Monoclinic C7H6Bi2 from first principles

This crystal was built from C7H6N2 (P21) by replacing N by P, then replacing P by Bi.

How was it computed?
HSE06+D3: hybrid DFT (VASP), gave the structure
G0W0@PBEsol: many-body GW (VASP), at the HSE06+D3 geometry

Computing times, on virtual CPUs of a shared AMD EPYC server
Method | k-points | One run
HSE06+D3 (VASP) | 2×3×2 | not given
r2SCAN+D3(BJ) (our DFT code) | 3×4×3 | 1.9 min on 1 CPU
MS0 (VASP) | 3×4×3 | not given
r2SCAN+rVV10 (VASP) | 3×4×3 | not given
DSH (VASP) | 2×2×2 | not given
G0W0@PBEsol (VASP) | 2×2×2 | not given
evGW0@PBEsol (VASP) | 2×2×2 | not given
One run is the wall time to compute the 30-atom cell from scratch, at fixed geometry with those k-points, plus any analysis of its bands, orbitals and charges, which differs between methods. One run of DSH (VASP) leaves out the run for its permittivity. Semilocal runs correct the energies, forces and stresses of HSE06+D3 (VASP) for a coarse k-mesh, and a single run's time leaves them out.

An atom moved by 1.0 Å as the cell relaxed, so its bonds may not be those that it was built with. The G0W0@PBEsol gap is rough, as its basis and k-mesh aren't fully converged. Spin-orbit coupling is left out of the properties listed below, though the crystal holds Bi. HSE06+D3 (VASP): In tests on layered crystals, this functional mostly had a layer's own lattice within 1%, but put the layers 2 to 3% too far apart. The HSE06+D3 k-mesh is coarse, which can put its gap about 0.05 eV off.

What does the calculation predict?
Property | Method and value
Band gap (eV) | HSE06+D3 gives 1.79, G0W0@PBEsol gives 2.39
Volume per atom (Å³) | HSE06+D3 gives 14.72

In HSE06+D3 the gap is indirect; the conduction edge is mainly C p and Bi p. The self-consistent evGW0@PBEsol in the program VASP gives a band gap of 2.54 eV. rVV10 in our DFT code disagrees on the band gap, giving 0.97 eV. r2SCAN+D3(BJ) in our DFT code disagrees on the band gap, giving 1.19 eV. TASK in the program GPAW has no result, as it didn't converge within the allowed steps. The machine-learned potential MACE-MPA-0+D3(BJ) has no result, as it relaxes the crystal to another structure.

What is known of its stability?
At 0 K, rVV10 in our DFT code finds no imaginary vibration at the zone centre. In r2SCAN+D3(BJ) it is unstable against its elements.

Where are the atoms?
Monoclinic, P21 (No. 4), with a = 8.345 Å, b = 6.633 Å, c = 8.610 Å, β = 112.1°
H 2a (0.155, 0.574, 0.246), 2a (0.567, 0.067, 0.196), 2a (0.187, 0.459, 0.588), 2a (0.018, 0.206, 0.385), 2a (0.145, 0.867, 0.379), 2a (0.563, 0.287, 0.423)
C 2a (0.499, 0.924, 0.180), 2a (0.241, 0.311, 0.588), 2a (0.147, 0.168, 0.473), 2a (0.217, 0.979, 0.470), 2a (0.617, 0.434, 0.417), 2a (0.479, 0.075, 0.701), 2a (0.409, 0.269, 0.705)
Bi 2a (0.260, 0.491, 0.108), 2a (0.748, 0.414, 0.008)